Relaxed structures: La2ScAlO6

Hydrostatic pressure was applied to La2ScAlO6. The atoms and the lattice relaxed at each pressure.

La2ScAlO6 (P4/mmm), at 1.5 GPa, relaxed in PBEsol (VASP):
{"group": "P4/mmm", "cell": {"a": 3.918, "c": 7.705}, "sites": [["Al", "1b", 0, 0, 0.5], ["La", "2h", 0.5, 0.5, 0.258], ["O", "2e", 0, 0.5, 0.5], ["O", "2f", 0, 0.5, 0], ["O", "2g", 0, 0, 0.2652], ["Sc", "1a", 0, 0, 0]]}

La2ScAlO6 (P4/mmm), at 3 GPa, relaxed in PBEsol (VASP):
{"group": "P4/mmm", "cell": {"a": 3.908, "c": 7.686}, "sites": [["Al", "1b", 0, 0, 0.5], ["La", "2h", 0.5, 0.5, 0.2579], ["O", "2e", 0, 0.5, 0.5], ["O", "2f", 0, 0.5, 0], ["O", "2g", 0, 0, 0.2652], ["Sc", "1a", 0, 0, 0]]}

La2ScAlO6 (P4/mmm), at 6 GPa, relaxed in PBEsol (VASP):
{"group": "P4/mmm", "cell": {"a": 3.889, "c": 7.65}, "sites": [["Al", "1b", 0, 0, 0.5], ["La", "2h", 0.5, 0.5, 0.2577], ["O", "2e", 0, 0.5, 0.5], ["O", "2f", 0, 0.5, 0], ["O", "2g", 0, 0, 0.265], ["Sc", "1a", 0, 0, 0]]}
